Orthorhombic Ti4Ir2Si3Ge from first principles

This crystal was built from Ti2PdSi2 (P4/mbm) by replacing 25% of the Si by Ge in an ordered pattern, then replacing Pd by Ir.

We optimised the atoms and lattice with plane-wave r2SCAN in our DFT code, keeping the symmetry. For comparison we relaxed it with the hybrid HSE06 (our DFT code), PBEsol (VASP) and the machine-learned potential MACE-MPA-0.

Computing times, on virtual CPUs of a shared AMD EPYC server
Method | k-points | One run
r2SCAN (our DFT code) | 5×5×8 | 80 s on 1 CPU
r2SCAN (VASP) | 5×5×8 | not given
PBEsol (VASP) | 5×5×8 | not given
LAK (VASP) | 5×5×8 | not given
HSE06 (our DFT code) | 5×5×8 | 1.8 min on 4 CPUs
HSEsol (our DFT code) | 5×5×8 | 1.7 min on 4 CPUs
MACE-MPA-0 | n/a | under 1 s on 1 CPU
PBEsol+DMFT (w2dynamics) | 10×6×6 | not given
One run is the wall time to compute the 10-atom cell from scratch, at fixed geometry with those k-points, plus any analysis of its bands, orbitals and charges, which differs between methods. DMFT's k-points and times are for primitive cells, which can have fewer atoms, and one run covers its bands and all the iterations of its loop.

HSE06 tends to make a metal's bands too wide and its moments too large, so a GGA is often nearer to measurement. The density of states is a broadened average over interpolated bands, and can be 20% or more from the value at the Fermi level itself.

The crystal is orthorhombic, Amm2 (No. 38), with a = 3.919 Å, b = 8.729 Å, c = 8.660 Å. Its sites are Ge 2b (1/2, 0, 0.863); Si 2b (1/2, 0, 0.140), 4e (1/2, 0.137, 0.500); Ti 2a (0, 0, 0.660), 2a (0, 0, 0.337), 4d (0, 0.166, 0.003); Ir 4e (1/2, 0.245, 0.248).

Method | Formation energy (eV/atom) | Volume per atom (Å³) | Bulk modulus (GPa) | Density of states at E_F (states/eV per atom)
r2SCAN | −0.899 | 14.81 | n/a | 0.48
HSE06 | −0.968 | 14.66 | n/a | 0.32
PBEsol | −0.896 | 14.61 | n/a | 0.54
MACE-MPA-0 | −0.831 | 14.73 | 174 | n/a

It has no band gap in r2SCAN, and the states at the Fermi level are mainly Ti d. It has none in HSE06 or HSEsol either. Dynamical mean-field theory (PBEsol+DMFT in w2dynamics; U = 3.7 eV and J = 0.57 eV on Ti d) describes the paramagnet at 600 K. Such results depend on U and J. The paramagnet is a Fermi liquid. It has a mass enhancement of 1.2 and no large unscreened d moment.

At 0 K, MACE-MPA-0 finds it unstable, with imaginary vibration in a supercell of 80 atoms (down to 44i cm⁻¹).